Relaxed structures from a DFT study of H on P's site in GaP (F-43m)

They can include metastable forms and reference structures, such as a clean host or a free molecule. Learned potentials proposed many of the starting structures, and made any amorphous part.

A periodic cell (Ga64HP63, charge +2), relaxed in r2SCAN:
128
Lattice="-10.904 0 10.904 0 10.904 10.904 -10.904 10.904 0" pbc="T T T"
Ga -2.751 5.475 2.736
Ga -5.428 8.152 2.738
Ga -0.227 2.973 2.946
Ga -7.915 10.656 2.975
P -4.093 4.087 4.084
P -6.815 6.807 4.086
P -9.571 9.521 4.1
P -12.274 12.232 4.089
Ga -2.75 2.74 5.473
Ga -5.455 5.447 5.459
Ga -0.016 5.475 5.472
Ga -8.161 8.145 5.48
Ga -2.73 8.173 5.454
Ga -10.895 10.911 5.489
Ga -5.427 10.889 5.475
Ga -8.194 13.617 5.492
P -6.82 4.082 6.814
P -9.547 6.804 6.822
P -4.09 6.811 6.812
P -12.268 9.538 6.813
P -6.814 9.538 6.817
P -15.001 12.258 6.82
P -9.544 12.262 6.838
P -12.266 14.99 6.816
Ga -8.16 0.026 8.147
Ga -10.879 2.749 8.146
Ga -0.016 8.154 8.149
Ga -2.752 10.891 8.149
Ga -5.464 2.73 8.184
Ga -8.174 5.442 8.183
Ga -2.737 5.446 8.178
Ga -13.631 5.456 8.174
Ga -16.356 8.18 8.174
Ga -10.901 8.181 8.179
Ga -5.455 8.164 8.178
Ga -13.626 10.905 8.18
Ga -8.175 10.895 8.191
Ga -10.913 13.633 8.192
Ga -5.46 13.629 8.181
Ga -8.18 16.35 8.183
P -12.271 6.819 9.534
P -6.822 6.811 9.542
P -14.993 9.539 9.535
P -9.545 9.541 9.542
P -4.094 9.54 9.536
P -12.267 12.262 9.543
P -6.818 12.268 9.54
P -14.997 14.984 9.542
P -9.54 14.989 9.541
P -12.267 17.712 9.536
P -9.54 4.075 9.553
P -17.742 12.27 9.559
Ga -0.253 10.659 10.637
Ga -5.464 5.44 10.893
Ga -10.881 5.481 10.88
Ga -2.76 8.143 10.883
Ga -13.625 8.186 10.899
Ga -8.177 8.184 10.899
Ga -16.331 10.93 10.882
Ga -10.904 10.904 10.907
Ga -5.47 10.894 10.896
Ga -19.131 13.595 10.941
Ga -13.624 13.631 10.899
Ga -8.184 13.624 10.907
Ga -2.769 13.619 10.912
Ga -10.915 16.337 10.896
Ga -5.461 16.35 10.902
Ga -8.195 19.041 10.914
H -20.08 12.671 11.879
P -12.285 4.112 12.224
P -14.995 6.815 12.248
P -17.697 9.522 12.228
P -9.542 6.824 12.264
P -12.269 9.54 12.266
P -6.819 9.54 12.268
P -14.984 12.267 12.265
P -9.544 12.264 12.268
P -4.117 12.265 12.263
P -17.741 14.976 12.26
P -12.268 14.987 12.269
P -6.818 14.99 12.262
P -15.006 17.705 12.27
P -9.543 17.689 12.263
P -12.285 20.426 12.295
Ga -8.159 5.481 13.605
Ga -10.905 8.185 13.627
Ga -5.457 8.181 13.625
Ga -13.624 10.904 13.627
Ga -8.184 10.903 13.628
Ga -2.774 10.912 13.616
Ga -10.905 13.624 13.629
Ga -5.469 13.633 13.634
Ga -16.332 13.651 13.601
Ga -8.175 16.339 13.636
Ga -13.628 16.352 13.625
Ga -10.895 19.034 13.615
P -12.268 6.816 14.988
P -14.99 9.541 14.989
P -9.544 9.539 14.991
P -17.694 12.304 15.01
P -12.271 12.265 14.992
P -6.819 12.263 14.989
P -20.409 15.015 15.006
P -14.994 14.997 14.994
P -9.545 14.988 14.99
P -17.716 17.722 14.995
P -12.27 17.718 14.993
P -14.994 20.441 14.992
Ga -8.178 8.186 16.348
Ga -10.904 10.905 16.345
Ga -5.458 10.906 16.349
Ga -13.626 13.632 16.346
Ga -8.176 13.632 16.346
Ga -16.356 16.359 16.354
Ga -10.901 16.352 16.351
Ga -13.631 19.082 16.354
P -12.266 9.543 17.712
P -14.994 12.282 17.716
P -9.542 12.268 17.706
P -17.72 14.994 17.717
P -12.274 14.998 17.714
P -20.43 17.718 17.717
P -14.995 17.72 17.717
P -17.717 20.442 17.715
P -12.288 12.307 20.414
P -14.996 14.995 20.439
P -17.72 17.72 20.442
P -20.41 20.428 20.417

A periodic cell (Ga27HP26, charge +2), relaxed in r2SCAN:
54
Lattice="-8.178 0 8.178 0 8.178 8.178 -8.178 8.178 0" pbc="T T T"
Ga -2.731 5.464 2.744
Ga -0.255 2.976 2.948
Ga -5.181 7.913 3.009
P -4.104 4.093 4.078
P -6.863 6.803 4.104
P -9.573 9.516 4.098
Ga -2.739 2.765 5.455
Ga -5.439 5.456 5.458
Ga -0.021 5.498 5.492
Ga -8.175 8.211 5.485
Ga -2.688 8.173 5.497
Ga -5.471 10.899 5.478
P -6.876 4.115 6.793
P -9.56 6.833 6.801
P -4.093 6.822 6.819
P -12.268 9.51 6.798
P -6.817 9.547 6.832
P -9.542 12.272 6.825
Ga -5.25 2.964 7.941
Ga -8.147 0.087 8.208
Ga -8.19 5.507 8.179
Ga -2.694 5.498 8.169
Ga -10.878 8.204 8.191
Ga -5.455 8.183 8.181
Ga -8.182 10.912 8.183
Ga -2.769 10.897 8.154
Ga -5.49 13.619 8.156
H -15.412 9.247 9.099
P -9.577 4.112 9.49
P -12.27 6.804 9.5
P -6.824 6.828 9.538
P -9.536 9.549 9.547
P -4.11 9.555 9.535
P -6.827 12.275 9.538
P -9.518 15.04 9.549
P -12.258 12.29 9.571
Ga -5.473 5.488 10.895
Ga -8.182 8.185 10.903
Ga -2.765 8.182 10.875
Ga -10.888 10.902 10.897
Ga -5.471 10.913 10.893
Ga -8.202 13.623 10.877
P -9.543 6.824 12.267
P -12.236 9.572 12.307
P -6.83 9.554 12.254
P -14.975 12.292 12.291
P -9.558 12.284 12.26
P -12.278 15.001 12.26
Ga -5.484 8.181 13.594
Ga -8.208 10.899 13.596
Ga -10.921 13.643 13.618
P -9.534 9.569 15.007
P -12.282 12.282 14.979
P -14.991 15.037 15.016

A periodic cell (Ga64HP63), relaxed in r2SCAN:
128
Lattice="-10.904 0 10.904 0 10.904 10.904 -10.904 10.904 0" pbc="T T T"
Ga -8.18 5.463 2.724
Ga -2.739 5.465 2.729
Ga -10.89 8.246 2.698
Ga -5.455 8.185 2.732
Ga -0.187 2.909 2.902
Ga -8.122 10.908 2.859
P -4.085 4.082 4.088
P -6.806 6.808 4.097
P -9.508 9.511 4.137
P -12.266 12.231 4.107
Ga -5.448 5.449 5.46
Ga -8.158 8.156 5.487
Ga -2.717 8.173 5.46
Ga -10.868 10.88 5.476
Ga -5.402 10.89 5.511
Ga -13.643 13.639 5.477
Ga -8.148 13.597 5.483
Ga -10.908 16.368 5.478
P -6.818 4.085 6.817
P -9.542 6.804 6.824
P -4.084 6.81 6.824
P -12.273 9.542 6.816
P -6.793 9.524 6.847
P -15.012 12.262 6.827
P -9.535 12.262 6.838
P -12.27 14.996 6.833
Ga -5.488 2.723 8.209
Ga -8.183 5.441 8.185
Ga -10.904 8.178 8.175
Ga -5.437 8.159 8.212
Ga -13.635 10.905 8.182
Ga -8.167 10.893 8.191
Ga -10.903 13.631 8.19
Ga -13.639 16.366 8.204
P -9.581 4.079 9.502
P -12.282 6.823 9.531
P -15.007 9.547 9.542
P -9.542 9.535 9.544
P -17.774 12.237 9.546
P -12.271 12.266 9.546
P -6.811 12.269 9.544
P -9.541 14.999 9.546
P -6.824 6.796 9.556
P -4.075 9.546 9.553
P -15.008 14.983 9.553
P -12.259 17.735 9.553
Ga -10.611 0.395 10.868
Ga -8.557 2.424 10.87
Ga -10.892 5.468 10.867
Ga -19.087 8.215 10.913
Ga -13.635 8.188 10.899
Ga -8.179 8.174 10.907
Ga -16.378 10.906 10.911
Ga -10.903 10.904 10.904
Ga -5.45 10.904 10.904
Ga -13.637 13.628 10.912
Ga -8.178 13.632 10.903
Ga -16.426 16.284 10.923
Ga -10.9 16.369 10.911
Ga -13.558 19.156 10.923
P -12.281 4.098 12.222
P -17.89 14.817 12.195
P -14.995 17.721 12.236
P -12.099 20.618 12.195
P -14.997 6.821 12.262
P -9.547 6.806 12.263
P -12.27 9.542 12.266
P -6.811 9.535 12.264
P -17.732 9.563 12.304
P -15.004 12.263 12.269
P -9.543 12.271 12.266
P -4.087 12.273 12.261
P -12.272 15.002 12.264
P -6.817 14.999 12.265
P -9.538 17.739 12.268
H -19.926 11.96 13.028
Ga -8.171 5.406 13.575
Ga -10.902 8.179 13.624
Ga -13.634 10.905 13.632
Ga -8.177 10.903 13.618
Ga -2.69 10.894 13.572
Ga -16.408 13.62 13.607
Ga -10.909 13.638 13.625
Ga -5.456 13.63 13.623
Ga -13.643 16.373 13.616
Ga -16.346 19.07 13.615
P -12.265 17.758 14.947
P -12.258 6.807 14.992
P -14.982 9.532 15.005
P -9.541 9.542 14.985
P -12.272 12.272 14.987
P -6.816 12.266 14.985
P -20.412 14.984 15.016
P -15.022 14.996 14.952
P -9.542 15.001 14.985
P -17.728 17.691 14.952
P -14.97 20.452 14.953
P -17.642 12.248 15.078
Ga -8.176 8.157 16.324
Ga -5.435 10.901 16.327
Ga -13.659 13.64 16.323
Ga -16.359 16.357 16.338
Ga -10.908 16.395 16.317
Ga -13.627 19.09 16.336
Ga -10.907 10.908 16.351
Ga -8.182 13.632 16.35
P -12.262 9.541 17.722
P -14.964 12.273 17.743
P -9.546 12.272 17.708
P -17.714 15.005 17.726
P -12.3 15.036 17.65
P -20.438 17.735 17.73
P -15 17.731 17.697
P -17.701 20.423 17.668
Ga -10.952 13.678 19.009
Ga -19.06 21.776 19.032
Ga -13.615 10.905 19.093
Ga -16.353 13.631 19.082
Ga -19.08 16.364 19.089
Ga -13.639 16.37 19.06
Ga -21.801 19.115 19.111
Ga -16.358 19.085 19.073
P -12.263 12.306 20.399
P -14.999 15.013 20.436
P -17.727 17.741 20.45
P -20.429 20.501 20.451
Ga -13.649 13.616 21.767
Ga -16.367 16.365 21.802

A periodic cell (Ga64HP63), relaxed in r2SCAN:
128
Lattice="-10.904 0 10.904 0 10.904 10.904 -10.904 10.904 0" pbc="T T T"
Ga -8.176 5.459 2.726
Ga -2.725 5.452 2.728
Ga -10.884 8.219 2.716
Ga -5.425 8.158 2.744
Ga -8.08 10.863 2.826
P -12.233 12.245 4.047
P -4.08 4.078 4.086
P -6.8 6.799 4.101
P -9.5 9.511 4.123
Ga -10.876 10.89 5.443
Ga -13.607 13.63 5.439
Ga -8.168 13.605 5.436
Ga -5.441 5.439 5.46
Ga -8.157 8.156 5.479
Ga -2.703 8.164 5.465
Ga -5.402 10.888 5.499
P -6.815 4.079 6.821
P -9.541 6.807 6.823
P -4.079 6.805 6.823
P -12.268 9.549 6.804
P -6.795 9.526 6.837
P -14.992 12.264 6.81
P -9.536 12.262 6.815
P -12.257 14.987 6.815
Ga -8.173 5.452 8.176
Ga -10.906 8.185 8.17
Ga -5.437 8.165 8.199
Ga -13.628 10.905 8.178
Ga -8.171 10.9 8.177
Ga -16.363 13.63 8.194
Ga -10.897 13.627 8.18
Ga -13.618 16.36 8.187
P -9.59 4.102 9.505
P -12.285 6.831 9.521
P -15.002 9.549 9.538
P -9.54 9.54 9.538
P -12.264 12.265 9.542
P -6.813 12.268 9.537
P -14.99 14.988 9.547
P -9.538 14.997 9.541
P -6.818 6.803 9.554
P -4.077 9.543 9.552
P -17.756 12.248 9.569
P -12.254 17.732 9.551
Ga -8.309 2.695 10.851
Ga -10.923 5.477 10.881
Ga -19.09 8.219 10.919
Ga -13.636 8.186 10.9
Ga -8.182 8.18 10.906
Ga -16.363 10.893 10.927
Ga -10.901 10.902 10.905
Ga -5.452 10.907 10.903
Ga -13.626 13.628 10.909
Ga -8.177 13.63 10.9
Ga -16.373 16.329 10.912
Ga -10.897 16.363 10.909
Ga -13.578 19.131 10.918
Ga -10.778 0.363 11.024
P -12.299 4.102 12.214
P -12.175 20.552 12.245
P -14.983 6.807 12.264
P -9.547 6.807 12.259
P -17.685 9.516 12.304
P -12.268 9.54 12.266
P -6.813 9.538 12.266
P -14.99 12.264 12.27
P -9.54 12.268 12.266
P -4.089 12.272 12.262
P -17.788 14.914 12.254
P -12.264 14.997 12.268
P -6.817 14.998 12.264
P -14.987 17.727 12.257
P -9.536 17.73 12.269
H -19.843 11.846 12.89
Ga -10.951 2.696 13.497
Ga -8.191 5.428 13.614
Ga -10.9 8.18 13.624
Ga -13.629 10.9 13.635
Ga -8.18 10.9 13.626
Ga -2.721 10.892 13.612
Ga -16.369 13.607 13.637
Ga -10.905 13.63 13.63
Ga -5.456 13.63 13.624
Ga -13.631 16.365 13.625
Ga -16.359 19.072 13.627
P -20.453 14.914 14.922
P -12.251 6.803 14.987
P -14.969 9.526 15.01
P -9.54 9.538 14.993
P -12.269 12.268 14.993
P -6.816 12.264 14.989
P -15.005 14.998 14.975
P -9.542 14.998 14.989
P -17.734 17.702 14.976
P -12.262 17.743 14.969
P -14.996 20.445 14.981
P -17.646 12.238 15.063
Ga -13.643 13.636 16.342
Ga -21.797 16.328 16.335
Ga -16.363 16.356 16.347
Ga -10.907 16.376 16.336
Ga -13.63 19.087 16.345
Ga -10.902 10.907 16.355
Ga -5.455 10.9 16.351
Ga -8.181 13.63 16.35
Ga -19.083 19.072 16.352
P -12.255 9.543 17.729
P -14.971 12.273 17.738
P -9.543 12.272 17.717
P -17.736 14.997 17.704
P -12.286 15.019 17.684
P -20.453 17.726 17.722
P -15.005 17.732 17.705
P -17.729 20.446 17.713
Ga -10.947 13.642 19.039
Ga -13.621 10.904 19.089
Ga -8.192 10.893 19.085
Ga -16.368 13.635 19.067
Ga -19.085 16.365 19.078
Ga -13.645 16.367 19.064
Ga -21.792 19.13 19.13
Ga -16.366 19.088 19.079
P -12.288 12.3 20.421
P -15.026 15.019 20.423
P -17.741 17.743 20.447
P -20.465 20.549 20.531
Ga -13.671 13.642 21.762
Ga -16.374 16.375 21.802

A periodic cell (Ga27HP26), relaxed in r2SCAN:
54
Lattice="-8.178 0 8.178 0 8.178 8.178 -8.178 8.178 0" pbc="T T T"
Ga -8.075 8.113 0.085
Ga -2.692 0.049 2.727
Ga -5.442 2.729 2.721
Ga -5.505 7.99 2.651
P -9.437 9.613 3.986
P -4.079 4.087 4.087
P -6.835 6.759 4.12
Ga -2.713 2.739 5.448
Ga -8.174 8.216 5.412
Ga -5.428 0.046 5.466
Ga -8.18 2.729 5.455
Ga -5.422 5.451 5.461
P -6.856 4.151 6.794
P -4.074 6.833 6.807
P -9.572 6.883 6.765
P -6.808 9.555 6.795
P -9.524 12.274 6.813
P -12.353 9.613 6.902
Ga -8.211 5.541 8.13
Ga -10.877 2.728 8.153
Ga -2.703 5.479 8.155
Ga -10.929 8.213 8.162
Ga -5.444 8.203 8.163
Ga -8.17 10.908 8.173
Ga -5.647 2.836 8.309
P -9.547 4.151 9.485
P -12.216 6.755 9.5
P -6.814 6.849 9.519
P -9.546 9.55 9.529
P -4.072 9.556 9.527
P -12.273 12.32 9.547
P -6.804 12.26 9.538
P -9.519 14.985 9.588
H -14.866 8.354 9.663
Ga -8.031 2.841 10.696
Ga -10.882 5.45 10.922
Ga -5.426 5.534 10.907
Ga -8.172 8.201 10.89
Ga -10.945 10.895 10.875
Ga -8.186 13.58 10.932
P -12.344 9.489 12.168
P -14.962 12.321 12.241
P -9.527 6.831 12.261
P -6.81 9.551 12.265
P -9.579 12.231 12.269
P -12.237 15.057 12.273
Ga -8.179 5.476 13.632
Ga -10.905 8.199 13.606
Ga -13.637 10.893 13.569
Ga -10.91 13.642 13.614
P -12.253 12.231 14.944
P -9.475 9.509 15.037
P -14.929 14.986 14.994
Ga -13.593 13.582 16.333

A periodic cell (Ga64HP63), relaxed in r2SCAN:
128
Lattice="-10.904 0 10.904 0 10.904 10.904 -10.904 10.904 0" pbc="T T T"
Ga -8.272 10.699 2.631
Ga -5.439 2.723 2.726
Ga -5.43 8.142 2.737
Ga -13.583 10.953 2.736
P -12.094 12.347 3.917
P -4.068 4.086 4.082
P -6.802 6.787 4.099
P -9.567 9.469 4.127
Ga -13.634 8.186 5.449
Ga -10.91 10.943 5.401
Ga -13.561 13.621 5.383
Ga -5.442 0.018 5.462
Ga -8.176 2.722 5.463
Ga -5.438 5.43 5.464
Ga -8.164 8.142 5.472
P -6.82 4.087 6.833
P -9.552 6.808 6.824
P -4.086 6.817 6.816
P -6.816 9.543 6.806
P -12.273 9.581 6.778
P -14.993 12.3 6.813
P -9.541 12.272 6.792
P -12.26 14.99 6.796
Ga -10.912 8.219 8.146
Ga -10.892 2.733 8.21
Ga -2.734 5.435 8.168
Ga -13.632 5.461 8.174
Ga -8.18 5.459 8.19
Ga -16.357 8.186 8.173
Ga -5.447 8.188 8.174
Ga -0.008 8.16 8.17
Ga -13.644 10.918 8.162
Ga -8.18 10.915 8.166
Ga -19.069 10.953 8.223
Ga -16.422 13.622 8.244
Ga -10.905 13.625 8.165
P -6.814 6.83 9.539
P -12.301 6.884 9.504
P -4.077 9.547 9.544
P -15.027 9.582 9.533
P -9.543 9.556 9.528
P -12.273 12.269 9.532
P -6.814 12.27 9.537
P -15.01 14.991 9.546
P -9.543 14.988 9.53
P -12.27 17.703 9.536
P -9.571 4.139 9.556
P -17.887 12.347 9.711
Ga -13.598 2.734 10.914
Ga -10.945 5.533 10.861
Ga -5.467 5.457 10.902
Ga -13.659 8.218 10.892
Ga -8.183 8.194 10.9
Ga -16.405 10.942 10.897
Ga -10.908 10.911 10.898
Ga -5.446 10.914 10.904
Ga -13.641 13.625 10.9
Ga -8.178 13.633 10.901
Ga -10.905 16.344 10.903
Ga -8.142 19.017 10.891
Ga -13.636 19.064 10.895
Ga -10.859 21.621 10.947
Ga -8.528 2.797 11.221
P -12.251 4.139 12.235
P -17.68 9.469 12.239
P -14.982 6.808 12.253
P -9.543 6.837 12.262
P -12.277 9.555 12.263
P -6.81 9.552 12.263
H -20.377 11.019 12.333
P -15.013 12.271 12.265
P -9.541 12.27 12.265
P -4.072 12.273 12.261
P -17.753 15.034 12.28
P -12.277 14.986 12.264
P -6.806 14.986 12.267
P -15 17.719 12.273
P -9.538 17.7 12.269
P -12.276 20.394 12.317
Ga -10.586 2.798 13.277
Ga -13.616 5.459 13.626
Ga -10.906 8.193 13.623
Ga -5.426 8.216 13.633
Ga -13.64 10.915 13.627
Ga -8.176 10.91 13.63
Ga -16.413 13.625 13.603
Ga -10.905 13.633 13.629
Ga -13.657 16.331 13.631
Ga -8.173 16.342 13.633
Ga -8.146 5.522 13.66
Ga -10.915 19.018 13.665
P -17.838 12.216 14.87
P -12.266 6.83 14.992
P -15 9.542 14.989
P -9.543 9.551 14.996
P -12.27 12.27 14.993
P -6.812 12.272 14.994
P -20.429 15.034 14.957
P -15.028 14.964 14.989
P -9.539 14.986 15.001
P -12.295 17.676 15.012
P -17.694 17.784 15.015
P -14.963 20.489 14.993
Ga -10.904 5.457 16.339
Ga -16.408 10.91 16.302
Ga -19.106 13.624 16.296
Ga -16.361 16.363 16.348
Ga -13.632 8.188 16.359
Ga -8.173 8.215 16.379
Ga -10.902 10.914 16.36
Ga -13.643 13.624 16.357
Ga -10.91 16.335 16.371
P -12.262 9.547 17.729
P -15.004 12.246 17.706
P -9.544 12.272 17.734
P -17.721 14.964 17.682
P -12.276 14.972 17.736
P -20.438 17.719 17.711
P -14.997 17.724 17.713
P -17.718 20.487 17.747
Ga -13.603 10.915 19.107
Ga -16.354 13.624 19.067
Ga -19.08 16.33 19.053
P -14.975 14.973 20.433
P -17.699 17.676 20.415
P -20.393 20.393 20.433
P -12.177 12.238 20.534
Ga -16.339 16.335 21.8

A periodic cell (Ga64HP63, charge -2), relaxed in r2SCAN:
128
Lattice="-10.904 0 10.904 0 10.904 10.904 -10.904 10.904 0" pbc="T T T"
Ga -8.175 5.448 2.729
Ga -10.912 8.193 2.717
Ga -5.46 8.173 2.718
Ga -13.543 10.911 2.7
Ga -8.372 10.992 2.686
P -12.096 12.303 3.95
P -4.063 4.067 4.08
P -6.801 6.792 4.101
P -9.536 9.491 4.127
Ga -13.626 8.182 5.447
Ga -16.332 10.907 5.448
Ga -10.899 10.897 5.423
Ga -13.55 13.598 5.385
Ga -5.436 5.421 5.457
Ga -8.18 8.152 5.466
P -6.82 4.073 6.829
P -9.546 6.799 6.832
P -4.088 6.805 6.816
P -6.813 9.533 6.815
P -12.276 9.557 6.812
P -14.992 12.284 6.818
P -9.537 12.262 6.811
P -12.264 14.981 6.81
Ga -8.193 5.433 8.197
Ga -16.358 8.18 8.181
Ga -10.912 8.186 8.17
Ga -5.452 8.175 8.184
Ga -19.08 10.892 8.208
Ga -13.648 10.905 8.181
Ga -8.176 10.903 8.176
Ga -10.9 13.621 8.175
Ga -13.648 16.329 8.182
Ga -10.899 19.064 8.172
Ga -16.437 13.595 8.254
P -9.579 4.102 9.542
P -12.294 6.847 9.532
P -6.822 6.809 9.544
P -9.545 9.543 9.542
P -4.081 9.537 9.54
P -12.275 12.266 9.544
P -6.807 12.263 9.543
P -9.537 14.986 9.541
P -12.278 17.701 9.534
P -15.029 9.566 9.554
P -15.02 14.972 9.556
P -17.89 12.296 9.69
Ga -13.559 2.721 10.901
Ga -16.338 5.443 10.901
Ga -10.937 5.473 10.882
Ga -19.073 8.186 10.909
Ga -13.657 8.194 10.902
Ga -8.181 8.179 10.909
Ga -16.435 10.906 10.927
Ga -10.909 10.906 10.905
Ga -5.433 10.909 10.907
Ga -21.561 11.057 10.949
Ga -13.649 13.616 10.918
Ga -8.172 13.627 10.904
Ga -16.407 16.317 10.927
Ga -10.905 16.353 10.902
Ga -13.607 19.095 10.919
Ga -8.696 2.605 11.204
P -17.822 14.944 12.243
P -12.201 20.479 12.209
P -12.177 4.048 12.286
P -14.975 6.797 12.273
P -9.542 6.816 12.268
P -17.756 9.546 12.319
P -12.276 9.544 12.268
P -6.806 9.545 12.267
H -20.402 11.159 12.296
P -15.028 12.264 12.273
P -9.541 12.267 12.268
P -4.053 12.266 12.261
P -12.274 14.989 12.267
P -6.807 14.987 12.268
P -15.004 17.708 12.259
P -9.54 17.709 12.268
Ga -21.337 13.557 13.357
Ga -13.583 5.412 13.612
Ga -10.902 8.18 13.626
Ga -13.648 10.908 13.628
Ga -8.172 10.906 13.63
Ga -16.429 13.63 13.622
Ga -10.91 13.628 13.63
Ga -5.432 13.616 13.618
Ga -13.646 16.351 13.633
Ga -16.324 19.102 13.631
Ga -19.046 16.379 13.65
P -12.261 6.81 14.991
P -15.001 9.536 14.996
P -9.537 9.543 14.993
P -17.76 12.238 14.983
P -12.273 12.263 14.992
P -6.806 12.266 14.992
P -20.41 15.027 15.006
P -15.021 14.982 14.978
P -9.543 14.985 14.994
P -12.273 17.715 14.983
P -17.688 17.755 15
P -14.949 20.475 14.977
Ga -16.375 10.922 16.342
Ga -13.648 13.63 16.346
Ga -13.629 8.177 16.352
Ga -10.905 10.904 16.36
Ga -19.067 13.638 16.352
Ga -8.182 13.619 16.363
Ga -21.799 16.348 16.352
Ga -16.352 16.36 16.358
Ga -10.91 16.358 16.354
Ga -19.072 19.091 16.364
P -12.268 9.534 17.721
P -14.997 12.259 17.714
P -9.543 12.26 17.728
P -17.704 14.992 17.73
P -12.282 14.993 17.703
P -20.437 17.711 17.709
P -14.992 17.728 17.717
P -17.704 20.461 17.718
Ga -13.621 10.922 19.088
Ga -16.339 13.63 19.088
Ga -10.927 13.637 19.084
Ga -19.074 16.356 19.082
Ga -13.634 16.359 19.077
P -12.235 12.233 20.443
P -20.445 20.402 20.417
P -14.965 14.981 20.455
P -17.71 17.71 20.453

A periodic cell (Ga27HP26, charge -2), relaxed in r2SCAN:
54
Lattice="-8.178 0 8.178 0 8.178 8.178 -8.178 8.178 0" pbc="T T T"
Ga -7.929 8.483 0.628
Ga -8.236 5.457 2.79
P -9.574 9.566 4.03
P -4.139 4.128 4.092
P -6.829 6.822 4.088
Ga -2.734 2.778 5.423
Ga -8.225 8.174 5.397
Ga -5.514 0.015 5.519
Ga -5.517 5.47 5.488
Ga -8.234 2.689 5.571
P -9.583 6.822 6.781
P -4.112 6.861 6.799
P -12.287 9.597 6.815
P -6.863 9.554 6.768
P -9.544 12.323 6.795
P -6.819 4.058 6.906
Ga -8.236 5.468 8.17
Ga -2.675 5.582 8.169
Ga -10.941 8.183 8.154
Ga -5.497 8.211 8.161
Ga -8.205 10.929 8.159
Ga -13.56 10.966 8.326
P -9.665 4.154 9.499
P -12.303 6.819 9.495
P -6.861 6.841 9.533
P -9.582 9.566 9.527
P -4.136 9.561 9.544
H -13.838 9.896 9.545
P -6.862 12.3 9.541
P -12.176 12.399 9.554
P -9.546 15.051 9.616
Ga -8.257 2.574 10.519
Ga -13.943 8.247 10.518
Ga -10.971 5.521 10.901
Ga -5.496 5.457 10.896
Ga -8.217 8.217 10.908
Ga -2.804 8.166 10.936
Ga -10.969 10.898 10.935
Ga -5.506 10.932 10.908
P -12.388 9.457 12.145
P -15.099 12.185 12.105
P -9.579 6.855 12.271
P -6.855 9.566 12.303
P -9.562 12.219 12.317
P -12.355 14.999 12.309
Ga -13.688 10.883 13.494
Ga -8.158 5.506 13.605
Ga -10.935 8.287 13.625
Ga -10.962 13.605 13.624
P -12.363 12.23 14.934
P -9.508 9.46 15.133
P -15.073 15.103 15.102
Ga -10.95 10.908 16.296
Ga -13.667 13.652 16.302

A periodic cell (Ga27HP26, charge -2), relaxed in r2SCAN:
54
Lattice="-8.178 0 8.178 0 8.178 8.178 -8.178 8.178 0" pbc="T T T"
Ga -8.161 8.424 0.33
P -9.498 9.595 3.916
P -6.836 6.835 4.041
P -4.099 4.071 4.058
Ga -8.247 8.233 5.347
Ga -2.746 2.678 5.418
Ga -5.466 5.483 5.387
Ga -5.529 0.025 5.537
P -6.84 9.541 6.747
P -6.847 4.174 6.754
P -4.101 6.814 6.791
P -9.608 6.888 6.752
P -9.56 12.249 6.768
P -12.438 9.63 6.929
Ga -8.259 5.508 8.099
Ga -10.992 8.213 8.148
Ga -5.489 8.188 8.143
Ga -8.204 10.892 8.136
Ga -2.733 5.439 8.15
Ga -5.751 2.89 8.436
P -9.52 4.057 9.456
P -12.24 6.753 9.534
P -6.843 6.808 9.511
P -9.572 9.539 9.521
P -4.111 9.539 9.509
P -12.263 12.308 9.547
P -6.852 12.266 9.513
P -9.624 14.981 9.527
Ga -7.769 2.457 10.043
H -14.188 9.288 10.068
Ga -10.852 5.391 10.879
Ga -13.55 8.133 10.918
Ga -8.194 8.178 10.887
Ga -2.764 8.167 10.926
Ga -10.932 10.904 10.905
Ga -5.485 10.898 10.873
Ga -13.658 13.622 10.928
Ga -8.23 13.65 10.867
P -15.075 12.148 12.078
P -9.525 6.785 12.261
P -12.215 9.504 12.306
P -6.853 9.555 12.272
P -9.571 12.286 12.261
P -12.356 15.037 12.299
Ga -13.672 10.927 13.52
Ga -8.225 10.924 13.649
Ga -16.299 13.581 13.591
Ga -10.967 13.653 13.606
Ga -10.856 8.179 13.654
P -12.34 12.272 14.946
P -9.544 9.53 15.014
P -15.105 15.063 15.076
Ga -10.942 10.929 16.288
Ga -13.68 13.663 16.316

A periodic cell (Ga27HP26, charge -3, atomic moments summing to 0.6 μB), relaxed in r2SCAN:
54
Lattice="-8.178 0 8.178 0 8.178 8.178 -8.178 8.178 0" pbc="T T T"
Ga -2.703 0.037 2.706
Ga -5.457 2.804 2.699
Ga -8.195 5.575 2.718
P -9.503 9.592 4.027
P -4.089 4.158 4.07
P -6.789 6.914 4.06
Ga -5.444 0.038 5.44
Ga -2.738 2.751 5.422
Ga -10.897 5.511 5.437
Ga -5.505 5.513 5.435
Ga -8.194 8.211 5.414
Ga -8.176 2.817 5.47
P -6.77 4.108 6.849
P -9.532 6.862 6.818
P -4.099 6.871 6.787
P -12.318 9.594 6.829
P -6.821 9.609 6.784
P -9.561 12.325 6.787
Ga -10.841 2.81 8.177
Ga -8.186 5.454 8.162
Ga -2.767 5.497 8.188
Ga -13.604 5.58 8.153
Ga -10.942 8.213 8.152
Ga -5.457 8.245 8.156
Ga -8.183 10.979 8.161
Ga -8.016 0.262 8.271
Ga -13.979 10.65 8.45
P -6.815 6.859 9.524
H -15.045 8.285 9.486
P -9.565 9.607 9.517
P -4.077 9.606 9.523
P -12.345 12.268 9.476
P -6.818 12.367 9.516
P -9.55 15.069 9.475
P -9.459 4.087 9.594
P -12.295 6.933 9.573
Ga -15.988 10.65 10.623
Ga -13.868 8.578 10.716
Ga -10.901 5.511 10.83
Ga -5.443 5.467 10.893
Ga -8.185 8.245 10.878
Ga -10.956 10.986 10.889
P -9.554 6.874 12.242
P -12.277 9.583 12.25
P -15.02 12.292 12.21
P -9.539 12.323 12.239
P -12.268 15.039 12.237
P -6.816 9.607 12.252
Ga -8.164 5.503 13.585
Ga -10.906 8.273 13.615
Ga -13.612 10.993 13.587
P -9.52 9.582 14.988
P -12.254 12.324 14.996
P -15.02 15.06 14.953
